Crystal record: CrZrTa2C4 (Pmm2)

CrZrTa2C4 was derived from HfZrTa2C4 (Pmm2; itself made from TaC by substitution) by replacing Hf by Cr.

How was it computed?
PBEsol: plane-wave DFT (Quantum ESPRESSO), gave the structure
MACE-MPA-0: machine-learned potential, relaxed for itself
LDA: plane-wave DFT (VASP), at the PBEsol geometry

Computing times, on virtual CPUs of a shared server
Method | k-points | One run
PBEsol (Quantum ESPRESSO) | 12×8×6 | 1.9 min on 16 CPUs
LDA (VASP) | 12×8×6 | not given
MACE-MPA-0 | n/a | under 1 s on 1 CPU
One run is the wall time to compute the 8-atom cell from scratch, at fixed geometry with those k-points, plus any analysis of its bands, orbitals and charges, which differs between methods.

The density of states is a broadened average over interpolated bands, and can be 20% or more from the value at the Fermi level itself. The formation energy's elemental references include diamond-cubic C. The spins were started parallel, and another order may lie lower.

Where are the atoms?
The crystal is orthorhombic (Pmm2). Its primitive cell in extended XYZ format, in Å:
8
Lattice="3.15 0 0 0 -4.4406 0 0 0 -6.2331" pbc="T T T"
C 0 -2.22 -3.043
C 1.575 0 -1.609
C 0 -2.22 -0.041
C 1.575 0 -4.66
Zr 1.575 -2.22 -4.63
Cr 0 0 -3.123
Ta 0 0 -0.013
Ta 1.575 -2.22 -1.58

What is known of its stability?
At 0 K, MACE-MPA-0 finds a vibration that is very soft or unstable.

What does the calculation predict?
Property | Method and value
Formation energy (eV/atom) | PBEsol gives −0.479, MACE-MPA-0 gives −0.489
Spin moment per atom (μB) | PBEsol gives 0.26, LDA gives 0.22
Volume per atom (Å³) | PBEsol gives 10.90, MACE-MPA-0 gives 11.04
Bulk modulus (GPa) | MACE-MPA-0 gives 290
Density of states at E_F (states/eV per atom) | PBEsol gives 0.34, LDA gives 0.44

It has no band gap in PBEsol, and the states at the Fermi level are mainly Cr d and Ta d.